Relaxed structures from a DFT study of H on C's site in C (Fd-3m)

They can include metastable forms and reference structures, such as a clean host or a free molecule. Learned potentials proposed many of the starting structures, and made any amorphous part.

A periodic cell (C127H, net moment 1 μB), relaxed in DD-RSH-CAM:
128
Lattice="7.1195 -7.1195 0 7.1195 0 7.1195 0 -7.1195 7.1195" pbc="T T T"
C 4.88 -3.994 1.33
C 3.125 -2.232 1.333
C 6.562 -5.703 1.405
C 1.406 -0.503 1.403
C 7.577 -8.463 2.238
C 5.776 -6.67 2.221
C 3.998 -4.892 2.222
C 2.224 -3.115 2.225
C 6.678 -7.561 3.11
C 4.882 -5.783 3.121
C 8.453 -5.793 3.109
C 3.113 -4.003 3.112
C 6.669 -4 3.116
C 1.333 -2.232 3.123
C 4.895 -2.223 3.112
C 3.127 -0.443 3.125
C 7.563 -10.232 4.002
C 5.782 -8.45 4
C 9.344 -8.455 4.007
C 4 -6.672 4.001
C 7.561 -6.674 4.001
C 2.221 -4.892 3.999
C 5.78 -4.894 4.003
C 4.002 -3.113 4.003
C 6.673 -9.342 4.89
C 4.893 -7.562 4.891
C 8.453 -7.563 4.893
C 3.122 -5.782 4.882
C 6.673 -5.783 4.892
C 10.229 -5.781 4.89
C 1.331 -3.994 4.881
C 4.894 -4.002 4.892
C 8.451 -4.001 4.892
C 3.113 -2.223 4.894
C 6.669 -2.224 4.888
C 4.881 -0.44 4.881
C 7.562 -12.011 5.775
C 5.781 -10.233 5.781
C 9.34 -10.232 5.781
C 7.56 -8.453 5.781
C 11.119 -8.45 5.782
C 4 -8.45 5.782
C 2.223 -6.668 5.778
C 5.781 -6.673 5.781
C 9.339 -6.671 5.781
C 4.004 -4.893 5.781
C 7.56 -4.891 5.781
C 5.782 -3.11 5.783
C 1.412 -5.698 6.564
C 6.575 -0.495 6.58
C 6.673 -11.126 6.672
C 4.893 -9.343 6.67
C 8.451 -9.344 6.671
C 3.113 -7.561 6.677
C 6.673 -7.563 6.671
C 10.23 -7.561 6.672
C 4.895 -5.782 6.672
C 8.452 -5.781 6.671
C 12.004 -5.78 6.67
C 3.119 -3.999 6.669
C 6.674 -4 6.673
C 10.229 -3.999 6.671
C 4.887 -2.225 6.67
C 8.453 -2.214 6.682
C 5.772 -12.011 7.56
C 9.333 -12.024 7.559
C 4.001 -10.232 7.562
C 7.559 -10.236 7.559
C 11.12 -10.231 7.562
C 2.241 -8.464 7.577
C 5.781 -8.453 7.56
C 9.339 -8.453 7.561
C 12.907 -8.435 7.564
C 4.003 -6.673 7.562
C 7.56 -6.672 7.561
C 11.118 -6.671 7.56
C 5.781 -4.89 7.561
C 9.339 -4.89 7.561
C 7.561 -3.107 7.563
H 7.923 -14.107 7.907
C 8.447 -11.131 8.444
C 6.673 -9.343 8.45
C 10.23 -9.344 8.45
C 4.896 -7.563 8.452
C 8.452 -7.562 8.45
C 12.008 -7.558 8.451
C 3.112 -5.791 8.451
C 6.673 -5.781 8.45
C 10.229 -5.782 8.45
C 4.893 -4 8.45
C 8.453 -4.001 8.452
C 6.682 -2.213 8.451
C 7.561 -12.028 9.327
C 11.119 -12.012 9.338
C 5.78 -10.233 9.34
C 9.337 -10.237 9.338
C 12.902 -10.227 9.338
C 4.007 -8.455 9.345
C 7.56 -8.453 9.34
C 11.118 -8.452 9.34
C 5.781 -6.671 9.34
C 9.339 -6.672 9.34
C 7.56 -4.89 9.34
C 9.364 -13.807 9.362
C 10.231 -11.123 10.229
C 8.451 -9.343 10.229
C 12.013 -9.34 10.23
C 6.673 -7.561 10.229
C 10.23 -7.562 10.231
C 4.893 -5.781 10.23
C 8.452 -5.781 10.229
C 6.673 -3.999 10.229
C 11.122 -13.791 11.122
C 9.337 -12.012 11.118
C 12.9 -12.009 11.118
C 7.563 -10.231 11.121
C 11.119 -10.231 11.119
C 9.338 -8.451 11.121
C 5.781 -8.45 11.12
C 7.559 -6.67 11.12
C 12.011 -11.121 12.009
C 10.231 -9.34 12.011
C 8.451 -7.556 12.01
C 6.672 -5.78 12.006
C 12.893 -13.785 12.895
C 11.116 -12.009 12.899
C 9.337 -10.226 12.902
C 7.565 -8.43 12.913

A periodic cell (C127H, charge -1, net moment 2 μB), relaxed in DD-RSH-CAM:
128
Lattice="7.1195 -7.1195 0 7.1195 0 7.1195 0 -7.1195 7.1195" pbc="T T T"
C 4.885 -3.994 1.326
C 3.124 -2.234 1.331
C 6.599 -5.703 1.38
C 1.403 -0.514 1.404
C 7.579 -8.468 2.237
C 5.789 -6.663 2.209
C 4.001 -4.892 2.221
C 2.224 -3.117 2.225
C 6.681 -7.559 3.104
C 4.889 -5.786 3.115
C 8.452 -5.789 3.105
C 3.113 -4.005 3.113
C 6.675 -3.997 3.116
C 1.332 -2.234 3.124
C 4.895 -2.223 3.112
C 3.124 -0.441 3.123
C 7.564 -10.232 4.002
C 9.343 -8.455 4.006
C 5.782 -8.447 3.997
C 4 -6.669 4.001
C 7.562 -6.672 3.998
C 2.22 -4.893 4.003
C 5.78 -4.892 4.001
C 4.002 -3.113 4.003
C 6.672 -9.34 4.889
C 4.892 -7.56 4.89
C 8.453 -7.562 4.892
C 3.115 -5.786 4.888
C 6.673 -5.782 4.89
C 10.232 -5.781 4.89
C 1.326 -3.995 4.884
C 4.893 -4.004 4.893
C 8.452 -4.001 4.89
C 3.113 -2.223 4.895
C 6.674 -2.226 4.887
C 4.885 -0.436 4.883
C 7.565 -12.01 5.78
C 5.781 -10.23 5.781
C 9.339 -10.232 5.782
C 7.56 -8.451 5.781
C 11.12 -8.451 5.781
C 3.997 -8.447 5.782
C 2.208 -6.663 5.789
C 5.78 -6.67 5.781
C 9.341 -6.671 5.781
C 3.999 -4.893 5.782
C 7.561 -4.891 5.78
C 5.78 -3.112 5.781
C 1.376 -5.708 6.598
C 6.599 -0.489 6.594
C 6.672 -11.122 6.671
C 4.891 -9.34 6.67
C 8.451 -9.342 6.671
C 3.105 -7.56 6.679
C 6.671 -7.561 6.671
C 10.233 -7.561 6.671
C 4.891 -5.782 6.672
C 8.452 -5.781 6.67
C 12.015 -5.781 6.671
C 3.116 -3.998 6.675
C 6.673 -4.001 6.671
C 10.232 -4 6.67
C 4.888 -2.226 6.674
C 8.452 -2.216 6.678
C 5.779 -12.008 7.565
C 9.327 -12.019 7.553
C 4.002 -10.232 7.563
C 7.559 -10.234 7.56
C 11.12 -10.231 7.559
C 2.237 -8.468 7.579
C 5.78 -8.451 7.561
C 9.34 -8.451 7.56
C 12.909 -8.44 7.553
C 3.997 -6.672 7.562
C 7.56 -6.671 7.561
C 11.123 -6.67 7.559
C 5.78 -4.891 7.561
C 9.34 -4.891 7.56
C 7.561 -3.109 7.561
H 7.905 -14.133 7.902
C 8.449 -11.125 8.448
C 12.019 -7.557 8.446
C 3.105 -5.789 8.45
C 10.233 -5.782 8.45
C 6.68 -2.216 8.449
C 6.673 -9.342 8.45
C 10.233 -9.34 8.45
C 4.892 -7.562 8.451
C 8.452 -7.561 8.451
C 6.671 -5.782 8.451
C 4.891 -4.001 8.45
C 8.453 -4.002 8.451
C 7.555 -12.017 9.329
C 11.116 -12.013 9.338
C 5.78 -10.231 9.34
C 9.338 -10.232 9.338
C 12.902 -10.228 9.337
C 4.005 -8.455 9.344
C 7.56 -8.451 9.341
C 11.123 -8.447 9.338
C 5.78 -6.672 9.341
C 9.34 -6.67 9.34
C 7.56 -4.891 9.34
C 9.356 -13.809 9.358
C 10.23 -11.121 10.229
C 8.452 -9.341 10.231
C 12.013 -9.339 10.228
C 6.673 -7.561 10.231
C 10.233 -7.56 10.23
C 4.891 -5.781 10.23
C 8.451 -5.782 10.231
C 6.672 -4 10.23
C 11.121 -13.794 11.122
C 9.338 -12.013 11.117
C 12.9 -12.011 11.12
C 7.56 -10.231 11.12
C 11.12 -10.23 11.119
C 5.78 -8.451 11.121
C 9.338 -8.448 11.122
C 7.559 -6.67 11.123
C 12.012 -11.12 12.01
C 10.23 -9.339 12.011
C 8.449 -7.558 12.015
C 6.672 -5.781 12.012
C 12.898 -13.796 12.897
C 11.121 -12.012 12.901
C 9.338 -10.228 12.902
C 7.554 -8.44 12.907

A periodic cell (C127H, charge -2, net moment 1 μB), relaxed in DD-RSH-CAM:
128
Lattice="7.1195 -7.1195 0 7.1195 0 7.1195 0 -7.1195 7.1195" pbc="T T T"
C 4.882 -3.996 1.325
C 3.123 -2.231 1.33
C 6.583 -5.737 1.379
C 1.398 -0.49 1.38
C 7.577 -8.449 2.22
C 5.775 -6.656 2.216
C 3.998 -4.892 2.222
C 2.222 -3.114 2.223
C 6.674 -7.557 3.1
C 4.882 -5.789 3.119
C 8.45 -5.79 3.1
C 3.111 -4.004 3.112
C 6.675 -4.003 3.113
C 1.33 -2.223 3.113
C 4.895 -2.223 3.112
C 3.123 -0.439 3.121
C 7.567 -10.227 3.997
C 9.342 -8.452 4.003
C 5.783 -8.449 3.998
C 4.001 -6.667 3.999
C 7.56 -6.673 3.994
C 2.221 -4.891 4.004
C 5.779 -4.893 4.001
C 4.001 -3.112 4.002
C 6.673 -9.344 4.89
C 4.892 -7.561 4.89
C 8.451 -7.562 4.89
C 3.123 -5.79 4.882
C 6.673 -5.783 4.888
C 10.23 -5.781 4.89
C 1.324 -3.993 4.883
C 4.892 -4.003 4.893
C 8.452 -4.001 4.891
C 3.11 -2.223 4.894
C 6.674 -2.223 4.893
C 4.883 -0.435 4.886
C 7.588 -12.025 5.793
C 5.786 -10.239 5.785
C 9.34 -10.234 5.781
C 7.56 -8.454 5.781
C 11.117 -8.451 5.781
C 4 -8.448 5.785
C 5.781 -6.672 5.781
C 9.338 -6.672 5.781
C 2.219 -6.642 5.787
C 4.001 -4.892 5.781
C 7.558 -4.891 5.78
C 5.779 -3.112 5.783
C 1.394 -5.728 6.615
C 6.582 -0.49 6.624
C 6.679 -11.138 6.675
C 4.893 -9.344 6.671
C 8.45 -9.346 6.672
C 3.108 -7.556 6.674
C 6.672 -7.563 6.671
C 10.229 -7.562 6.672
C 4.892 -5.782 6.671
C 8.451 -5.78 6.67
C 12.013 -5.784 6.674
C 3.123 -3.993 6.679
C 6.673 -3.999 6.673
C 10.229 -4 6.67
C 4.882 -2.229 6.677
C 8.45 -2.21 6.68
C 9.34 -12.018 7.533
C 12.893 -8.446 7.548
C 5.777 -12.019 7.573
C 3.999 -10.233 7.563
C 7.559 -10.242 7.561
C 11.121 -10.229 7.558
C 2.239 -8.462 7.577
C 5.782 -8.454 7.562
C 9.337 -8.454 7.561
C 4 -6.673 7.562
C 7.559 -6.672 7.561
C 11.119 -6.672 7.561
C 5.78 -4.891 7.561
C 9.339 -4.891 7.562
C 7.56 -3.104 7.562
H 7.989 -14.034 7.808
C 8.449 -11.139 8.441
C 3.108 -5.785 8.446
C 6.675 -2.21 8.447
C 6.673 -9.346 8.451
C 10.229 -9.345 8.451
C 4.895 -7.563 8.452
C 8.45 -7.563 8.452
C 12.011 -7.56 8.451
C 6.672 -5.78 8.453
C 10.229 -5.783 8.452
C 4.892 -4 8.452
C 8.45 -4.001 8.451
C 7.546 -12.035 9.319
C 11.119 -12.015 9.338
C 5.78 -10.235 9.34
C 9.333 -10.239 9.336
C 12.903 -10.226 9.338
C 4.005 -8.454 9.344
C 7.559 -8.454 9.343
C 11.117 -8.449 9.339
C 5.782 -6.672 9.343
C 9.337 -6.672 9.343
C 7.561 -4.891 9.344
C 9.358 -13.808 9.352
C 10.23 -11.123 10.228
C 8.45 -9.344 10.233
C 12.011 -9.339 10.229
C 6.673 -7.562 10.235
C 10.229 -7.561 10.234
C 4.893 -5.781 10.233
C 8.451 -5.782 10.235
C 6.672 -4 10.233
C 11.119 -13.794 11.122
C 9.336 -12.014 11.115
C 12.905 -12.015 11.128
C 7.557 -10.232 11.122
C 11.119 -10.231 11.121
C 5.779 -8.451 11.124
C 9.333 -8.447 11.127
C 7.559 -6.672 11.131
C 12.013 -11.123 12.013
C 10.23 -9.338 12.012
C 8.45 -7.552 12.027
C 6.679 -5.785 12.026
C 12.897 -13.802 12.908
C 11.12 -12.014 12.903
C 9.335 -10.226 12.903
C 7.548 -8.429 12.924

A periodic cell (C127H, charge +1), relaxed in HSE06:
128
Lattice="7.1195 -7.1195 0 7.1195 0 7.1195 0 -7.1195 7.1195" pbc="T T T"
C 4.891 -4 1.353
C 3.12 -2.229 1.353
C 1.391 -0.55 1.449
C 6.573 -5.723 1.452
C 7.555 -8.458 2.237
C 5.784 -6.684 2.236
C 4.005 -4.895 2.231
C 2.223 -3.114 2.231
C 6.675 -7.565 3.134
C 4.886 -5.779 3.133
C 8.453 -5.788 3.125
C 3.118 -4.001 3.119
C 6.663 -4 3.127
C 1.341 -2.234 3.133
C 4.896 -2.224 3.121
C 3.119 -0.453 3.127
C 7.565 -10.229 4.008
C 5.781 -8.457 4.016
C 9.344 -8.452 4.013
C 4.009 -6.674 4.007
C 7.564 -6.675 4.015
C 2.229 -4.888 4.002
C 5.785 -4.894 4.014
C 4.007 -3.112 4.009
C 6.677 -9.345 4.904
C 4.895 -7.562 4.904
C 8.455 -7.564 4.905
C 3.134 -5.776 4.882
C 6.676 -5.784 4.904
C 10.236 -5.785 4.903
C 1.342 -3.983 4.88
C 4.897 -4.002 4.9
C 8.456 -4.004 4.903
C 3.118 -2.222 4.9
C 6.662 -2.231 4.895
C 4.891 -0.453 4.896
C 7.587 -11.986 5.762
C 5.785 -10.236 5.795
C 9.349 -10.225 5.786
C 4 -8.452 5.794
C 7.564 -8.454 5.793
C 11.124 -8.452 5.791
C 2.25 -6.65 5.763
C 5.785 -6.673 5.793
C 9.345 -6.674 5.792
C 4.012 -4.888 5.787
C 7.565 -4.895 5.792
C 5.785 -3.115 5.793
C 1.414 -5.698 6.59
C 6.571 -0.556 6.617
C 6.691 -11.126 6.677
C 4.895 -9.342 6.682
C 8.458 -9.341 6.68
C 6.676 -7.564 6.682
C 10.234 -7.564 6.682
C 3.111 -7.548 6.678
C 4.898 -5.781 6.68
C 8.455 -5.786 6.682
C 12.016 -5.79 6.687
C 3.132 -3.987 6.675
C 6.676 -4.006 6.681
C 10.236 -4.005 6.683
C 4.883 -2.236 6.675
C 8.451 -2.226 6.687
H 7.909 -13.424 7.197
C 9.366 -11.99 7.549
C 5.806 -12.035 7.563
C 4.005 -10.233 7.567
C 7.566 -10.233 7.569
C 11.127 -10.23 7.572
C 5.784 -8.454 7.571
C 9.344 -8.453 7.572
C 12.903 -8.457 7.582
C 2.203 -8.435 7.562
C 4.004 -6.671 7.568
C 7.563 -6.674 7.572
C 11.123 -6.675 7.573
C 5.785 -4.895 7.572
C 9.344 -4.895 7.57
C 7.563 -3.118 7.573
C 8.46 -11.125 8.447
C 3.112 -5.781 8.446
C 6.678 -9.343 8.459
C 10.234 -9.344 8.461
C 4.895 -7.562 8.459
C 8.455 -7.563 8.461
C 12.006 -7.565 8.463
C 6.676 -5.785 8.462
C 10.234 -5.784 8.46
C 4.895 -4.006 8.46
C 8.457 -4.006 8.461
C 6.676 -2.234 8.463
C 9.323 -13.785 9.333
C 7.577 -12.036 9.333
C 5.787 -10.232 9.349
C 11.121 -12.016 9.351
C 9.342 -10.236 9.351
C 12.902 -10.238 9.353
C 4.005 -8.452 9.35
C 7.565 -8.453 9.351
C 11.121 -8.457 9.354
C 5.784 -6.675 9.351
C 9.344 -6.674 9.35
C 7.564 -4.893 9.35
C 10.234 -11.125 10.24
C 8.456 -9.342 10.241
C 12.015 -9.346 10.243
C 6.679 -7.561 10.24
C 10.234 -7.562 10.241
C 4.897 -5.785 10.24
C 8.458 -5.781 10.237
C 6.677 -4.006 10.242
C 11.124 -13.789 11.131
C 9.344 -12.014 11.131
C 12.904 -12.016 11.134
C 7.572 -10.234 11.13
C 11.123 -10.235 11.133
C 5.787 -8.451 11.129
C 9.344 -8.452 11.134
C 7.568 -6.671 11.13
C 12.017 -11.125 12.023
C 10.234 -9.343 12.023
C 8.459 -7.55 12.022
C 6.69 -5.78 12.022
C 12.925 -13.786 12.931
C 11.127 -12.015 12.913
C 9.344 -10.232 12.913
C 7.577 -8.436 12.932

A periodic cell (C127H, atomic moments summing to 0.6 μB), relaxed in HSE06:
128
Lattice="7.1195 -7.1195 0 7.1195 0 7.1195 0 -7.1195 7.1195" pbc="T T T"
C 4.881 -3.994 1.33
C 3.125 -2.232 1.334
C 6.562 -5.704 1.403
C 1.407 -0.504 1.404
C 7.577 -8.463 2.238
C 5.776 -6.671 2.221
C 3.998 -4.892 2.222
C 2.224 -3.115 2.225
C 6.678 -7.561 3.11
C 4.882 -5.783 3.12
C 8.453 -5.793 3.109
C 3.113 -4.003 3.112
C 6.669 -4.001 3.115
C 1.334 -2.232 3.123
C 4.896 -2.224 3.112
C 3.128 -0.444 3.126
C 7.563 -10.232 4.002
C 5.782 -8.45 4
C 9.344 -8.455 4.007
C 4 -6.673 4.001
C 7.561 -6.674 4.001
C 2.221 -4.892 3.999
C 5.78 -4.894 4.003
C 4.002 -3.113 4.003
C 6.673 -9.342 4.89
C 4.893 -7.562 4.891
C 8.453 -7.563 4.893
C 3.122 -5.782 4.882
C 6.673 -5.783 4.892
C 10.229 -5.781 4.89
C 1.331 -3.995 4.882
C 4.894 -4.002 4.892
C 8.451 -4.001 4.892
C 3.113 -2.223 4.894
C 6.669 -2.223 4.888
C 4.882 -0.44 4.882
C 7.561 -12.011 5.775
C 5.781 -10.233 5.78
C 9.34 -10.232 5.781
C 7.56 -8.453 5.781
C 11.119 -8.45 5.782
C 4 -8.45 5.782
C 2.223 -6.669 5.778
C 5.781 -6.673 5.781
C 9.339 -6.671 5.781
C 4.004 -4.893 5.781
C 7.56 -4.891 5.781
C 5.782 -3.11 5.784
C 1.411 -5.698 6.564
C 6.577 -0.492 6.582
C 6.673 -11.126 6.671
C 4.893 -9.343 6.67
C 8.451 -9.344 6.671
C 3.113 -7.561 6.677
C 6.673 -7.563 6.671
C 10.229 -7.561 6.672
C 4.894 -5.783 6.672
C 8.452 -5.781 6.671
C 12.003 -5.779 6.669
C 3.118 -3.999 6.669
C 6.674 -4 6.673
C 10.229 -3.999 6.67
C 4.887 -2.224 6.67
C 8.453 -2.213 6.682
C 5.772 -12.012 7.559
C 9.333 -12.024 7.559
C 4.001 -10.232 7.561
C 7.558 -10.237 7.559
C 11.12 -10.231 7.562
C 2.241 -8.465 7.577
C 5.781 -8.453 7.56
C 9.339 -8.453 7.561
C 12.907 -8.434 7.564
C 4.003 -6.673 7.562
C 7.56 -6.672 7.561
C 11.118 -6.671 7.56
C 5.781 -4.89 7.561
C 9.339 -4.89 7.561
C 7.561 -3.107 7.563
H 7.923 -14.105 7.907
C 8.447 -11.131 8.444
C 6.673 -9.344 8.45
C 10.229 -9.344 8.45
C 4.895 -7.563 8.452
C 8.451 -7.562 8.45
C 12.007 -7.558 8.451
C 3.112 -5.791 8.452
C 6.673 -5.781 8.45
C 10.229 -5.781 8.45
C 4.893 -4 8.45
C 8.453 -4 8.452
C 6.682 -2.213 8.451
C 7.561 -12.029 9.327
C 11.119 -12.012 9.338
C 5.781 -10.233 9.34
C 9.337 -10.237 9.338
C 12.902 -10.226 9.338
C 4.008 -8.455 9.345
C 7.56 -8.453 9.34
C 11.118 -8.452 9.34
C 5.781 -6.671 9.34
C 9.339 -6.672 9.34
C 7.56 -4.89 9.34
C 9.364 -13.807 9.362
C 10.23 -11.123 10.229
C 8.451 -9.343 10.229
C 12.012 -9.34 10.229
C 6.673 -7.561 10.229
C 10.23 -7.562 10.23
C 4.892 -5.78 10.229
C 8.452 -5.781 10.229
C 6.673 -3.999 10.229
C 11.122 -13.79 11.123
C 9.336 -12.012 11.118
C 12.9 -12.009 11.118
C 7.563 -10.231 11.121
C 11.119 -10.23 11.119
C 9.338 -8.451 11.121
C 5.781 -8.449 11.121
C 7.559 -6.67 11.12
C 12.01 -11.121 12.009
C 10.231 -9.34 12.011
C 8.451 -7.556 12.01
C 6.672 -5.78 12.006
C 12.893 -13.784 12.895
C 11.115 -12.009 12.899
C 9.336 -10.226 12.902
C 7.565 -8.43 12.914

A periodic cell (C127H, charge -1, atomic moments summing to 1.3 μB), relaxed in HSE06:
128
Lattice="7.1195 -7.1195 0 7.1195 0 7.1195 0 -7.1195 7.1195" pbc="T T T"
C 4.885 -3.994 1.326
C 3.124 -2.234 1.332
C 6.599 -5.704 1.379
C 1.403 -0.515 1.405
C 7.578 -8.468 2.238
C 5.789 -6.663 2.209
C 4.001 -4.892 2.221
C 2.224 -3.117 2.225
C 6.68 -7.56 3.104
C 4.889 -5.786 3.115
C 8.452 -5.788 3.105
C 3.113 -4.006 3.113
C 6.675 -3.998 3.115
C 1.332 -2.234 3.124
C 4.895 -2.223 3.112
C 3.124 -0.442 3.123
C 7.563 -10.232 4.002
C 9.344 -8.455 4.007
C 5.782 -8.447 3.997
C 4 -6.67 4.001
C 7.562 -6.672 3.998
C 2.22 -4.893 4.003
C 5.781 -4.892 4.001
C 4.002 -3.114 4.003
C 6.672 -9.34 4.889
C 4.892 -7.56 4.89
C 8.453 -7.562 4.891
C 3.115 -5.786 4.888
C 6.673 -5.782 4.89
C 10.232 -5.781 4.89
C 1.326 -3.995 4.885
C 4.893 -4.004 4.893
C 8.452 -4.001 4.89
C 3.113 -2.223 4.895
C 6.675 -2.226 4.887
C 4.885 -0.436 4.884
C 7.564 -12.009 5.78
C 5.781 -10.23 5.781
C 9.339 -10.233 5.782
C 7.56 -8.451 5.781
C 11.121 -8.451 5.781
C 3.997 -8.447 5.782
C 2.207 -6.664 5.789
C 5.78 -6.67 5.781
C 9.341 -6.671 5.781
C 3.999 -4.893 5.782
C 7.561 -4.891 5.78
C 5.781 -3.112 5.782
C 1.375 -5.709 6.598
C 6.599 -0.489 6.594
C 6.671 -11.121 6.67
C 4.891 -9.34 6.67
C 8.451 -9.342 6.671
C 3.105 -7.56 6.679
C 6.671 -7.561 6.67
C 10.233 -7.561 6.671
C 4.891 -5.782 6.672
C 8.452 -5.781 6.67
C 12.014 -5.781 6.67
C 3.115 -3.998 6.675
C 6.673 -4.001 6.671
C 10.232 -4 6.67
C 4.889 -2.225 6.674
C 8.452 -2.216 6.678
C 5.779 -12.008 7.564
C 9.327 -12.019 7.554
C 4.002 -10.232 7.563
C 7.559 -10.234 7.56
C 11.12 -10.231 7.56
C 2.237 -8.469 7.579
C 5.78 -8.451 7.561
C 9.34 -8.451 7.56
C 12.909 -8.439 7.553
C 3.997 -6.672 7.562
C 7.56 -6.671 7.561
C 11.124 -6.67 7.559
C 5.78 -4.891 7.561
C 9.34 -4.891 7.56
C 7.562 -3.109 7.561
H 7.904 -14.132 7.901
C 8.449 -11.125 8.448
C 12.018 -7.557 8.446
C 3.105 -5.789 8.45
C 10.233 -5.782 8.45
C 6.68 -2.215 8.449
C 6.673 -9.342 8.45
C 10.233 -9.34 8.45
C 4.892 -7.562 8.451
C 8.452 -7.561 8.451
C 6.671 -5.782 8.451
C 4.891 -4.001 8.45
C 8.453 -4.002 8.452
C 7.555 -12.017 9.329
C 11.116 -12.013 9.338
C 5.781 -10.232 9.34
C 9.338 -10.232 9.338
C 12.902 -10.228 9.337
C 4.005 -8.455 9.344
C 7.56 -8.451 9.341
C 11.123 -8.447 9.337
C 5.78 -6.672 9.341
C 9.34 -6.67 9.34
C 7.56 -4.891 9.341
C 9.357 -13.809 9.358
C 10.23 -11.121 10.229
C 8.452 -9.34 10.231
C 12.013 -9.339 10.228
C 6.673 -7.561 10.231
C 10.232 -7.56 10.23
C 4.891 -5.781 10.23
C 8.451 -5.782 10.231
C 6.672 -4 10.23
C 11.121 -13.794 11.122
C 9.338 -12.013 11.117
C 12.9 -12.011 11.12
C 7.56 -10.231 11.12
C 11.12 -10.23 11.119
C 5.78 -8.451 11.121
C 9.338 -8.448 11.122
C 7.559 -6.67 11.123
C 12.011 -11.12 12.01
C 10.23 -9.339 12.011
C 8.449 -7.558 12.015
C 6.672 -5.781 12.012
C 12.898 -13.795 12.897
C 11.12 -12.011 12.901
C 9.338 -10.228 12.902
C 7.555 -8.44 12.907

A periodic cell (C127H, charge -2, atomic moments summing to 0.6 μB), relaxed in HSE06:
128
Lattice="7.1195 -7.1195 0 7.1195 0 7.1195 0 -7.1195 7.1195" pbc="T T T"
C 4.882 -3.996 1.325
C 3.124 -2.231 1.33
C 6.582 -5.737 1.379
C 1.399 -0.491 1.381
C 7.576 -8.449 2.22
C 5.775 -6.658 2.216
C 3.998 -4.892 2.222
C 2.222 -3.114 2.223
C 6.674 -7.558 3.101
C 4.882 -5.789 3.119
C 8.45 -5.79 3.1
C 3.111 -4.004 3.112
C 6.675 -4.003 3.113
C 1.33 -2.224 3.113
C 4.896 -2.223 3.112
C 3.124 -0.44 3.121
C 7.566 -10.227 3.997
C 9.342 -8.452 4.004
C 5.783 -8.449 3.998
C 4.001 -6.668 3.999
C 7.56 -6.673 3.994
C 2.221 -4.891 4.004
C 5.779 -4.893 4.001
C 4.001 -3.112 4.002
C 6.673 -9.344 4.89
C 4.892 -7.562 4.89
C 8.451 -7.562 4.89
C 3.123 -5.789 4.882
C 6.673 -5.783 4.888
C 10.229 -5.781 4.89
C 1.325 -3.993 4.882
C 4.892 -4.003 4.893
C 8.451 -4.001 4.891
C 3.111 -2.223 4.894
C 6.675 -2.222 4.893
C 4.883 -0.435 4.886
C 7.587 -12.024 5.793
C 5.785 -10.238 5.785
C 9.34 -10.234 5.781
C 7.56 -8.454 5.781
C 11.117 -8.451 5.781
C 4 -8.448 5.784
C 5.781 -6.672 5.781
C 9.338 -6.672 5.781
C 2.22 -6.644 5.787
C 4.001 -4.892 5.781
C 7.558 -4.891 5.78
C 5.779 -3.112 5.783
C 1.395 -5.726 6.613
C 6.581 -0.49 6.624
C 6.679 -11.137 6.675
C 4.893 -9.344 6.671
C 8.45 -9.346 6.672
C 3.109 -7.556 6.674
C 6.672 -7.563 6.671
C 10.229 -7.562 6.672
C 4.892 -5.782 6.671
C 8.45 -5.78 6.67
C 12.012 -5.784 6.673
C 3.123 -3.993 6.678
C 6.673 -3.999 6.673
C 10.229 -4 6.67
C 4.882 -2.229 6.677
C 8.45 -2.21 6.679
C 9.34 -12.018 7.534
C 12.893 -8.445 7.55
C 5.777 -12.019 7.572
C 3.999 -10.233 7.563
C 7.559 -10.242 7.561
C 11.121 -10.229 7.559
C 2.24 -8.462 7.576
C 5.782 -8.454 7.562
C 9.337 -8.454 7.561
C 4 -6.673 7.562
C 7.559 -6.672 7.561
C 11.118 -6.672 7.561
C 5.78 -4.891 7.561
C 9.339 -4.891 7.562
C 7.56 -3.104 7.562
H 7.989 -14.034 7.807
C 8.449 -11.139 8.441
C 3.109 -5.785 8.446
C 6.675 -2.21 8.448
C 6.673 -9.346 8.451
C 10.229 -9.345 8.451
C 4.895 -7.563 8.452
C 8.45 -7.563 8.453
C 12.01 -7.56 8.451
C 6.672 -5.78 8.453
C 10.229 -5.783 8.452
C 4.893 -4 8.452
C 8.45 -4.001 8.451
C 7.547 -12.036 9.318
C 11.119 -12.015 9.338
C 5.78 -10.235 9.34
C 9.333 -10.239 9.337
C 12.903 -10.227 9.338
C 4.005 -8.454 9.344
C 7.559 -8.454 9.343
C 11.117 -8.45 9.339
C 5.782 -6.672 9.343
C 9.337 -6.672 9.343
C 7.561 -4.891 9.344
C 9.358 -13.807 9.352
C 10.23 -11.123 10.228
C 8.45 -9.344 10.233
C 12.011 -9.339 10.229
C 6.673 -7.562 10.235
C 10.229 -7.562 10.234
C 4.893 -5.781 10.233
C 8.451 -5.782 10.235
C 6.672 -4 10.233
C 11.12 -13.793 11.123
C 9.336 -12.014 11.115
C 12.904 -12.015 11.127
C 7.557 -10.232 11.122
C 11.119 -10.231 11.121
C 5.78 -8.451 11.124
C 9.334 -8.448 11.127
C 7.559 -6.672 11.131
C 12.013 -11.123 12.013
C 10.23 -9.338 12.012
C 8.45 -7.552 12.026
C 6.678 -5.785 12.025
C 12.897 -13.801 12.908
C 11.12 -12.014 12.903
C 9.335 -10.226 12.903
C 7.548 -8.428 12.924
